MnPd3Co3Pt (P4mm)

This crystal was modelled from MnFe3Co3Pt (P4mm; itself made from MnFe3 by substitution) by replacing Fe by Pd.

Method
Structure relaxed by PBEsol in our DFT code. Also run on that structure: r2SCAN (Quantum ESPRESSO). Relaxed separately: the machine-learned potential PET-OMat-S.

Computing times, on virtual CPUs of a shared AMD EPYC server
Method | k-points | One run
PBEsol (our DFT code) | 11×11×6 | 3.3 min on 1 CPU
r2SCAN (Quantum ESPRESSO) | 11×11×6 | not given
TM (VASP) | 11×11×6 | not given
PET-OMat-S | n/a | under 1 s on 1 CPU
PBEsol+DMFT (w2dynamics) | 12×12×6 | not given
One run is the wall time to compute the 8-atom cell from scratch, at fixed geometry with those k-points, plus any analysis of its bands, orbitals and charges, which differs between methods. DMFT's k-points and times are for primitive cells, which can have fewer atoms, and one run covers its bands and all the iterations of its loop.

The formation energy's elemental references include antiferromagnetic fcc Mn. Bulk MnPd3Co3Pt was computed with parallel spins. At its relaxed geometry under PBEsol, the lower of two antiparallel starts ends within 15 meV per magnetic atom, so the true order is left open.

Structure
The crystal is tetragonal (P4mm). Its primitive cell in JSON:
{"lattice_angstrom": [[-3.7329, 0.0, 0.0], [0.0, -3.7329, 0.0], [0.0, 0.0, 7.4745]], "species": ["Mn", "Pd", "Pd", "Pd", "Co", "Co", "Co", "Pt"], "fractional": [[0.5, 0.5, 0.4881], [0.0, 0.5, 0.7537], [0.5, 0.0, 0.7537], [0.5, 0.5, 0.0161], [0.0, 0.5, 0.2389], [0.0, 0.0, 0.0261], [0.5, 0.0, 0.2389], [0.0, 0.0, 0.4845]]}

Properties
Property | Method and value
Formation energy (eV/atom) | PBEsol gives −0.021, PET-OMat-S gives −0.063
Spin moment per atom (μB) | PBEsol gives 1.26, r2SCAN gives 1.40
Volume per atom (Å³) | PBEsol gives 13.02, PET-OMat-S gives 13.62
Bulk modulus (GPa) | PET-OMat-S gives 142

It has no band gap in PBEsol, and the states at the Fermi level are mainly Co d and Pd d. The hybrid HSE06 in our DFT code has no result, as it relaxes the crystal to another structure. Dynamical mean-field theory (PBEsol+DMFT in w2dynamics; U = 7.3 eV and J = 0.88 eV on Co d; U = 6 eV and J = 0.76 eV on Mn d; U = 5.1 eV and J = 0.7 eV on Pd d) describes the paramagnet at 600 K. Such results depend on U and J. The paramagnet is a metal whose carriers scatter off the localised d electrons of Mn, so no mass enhancement is given. It has unscreened d moments of up to 3.8 μB.

Stability
At 0 K, PET-OMat-S finds no imaginary vibration in a supercell of 32 atoms.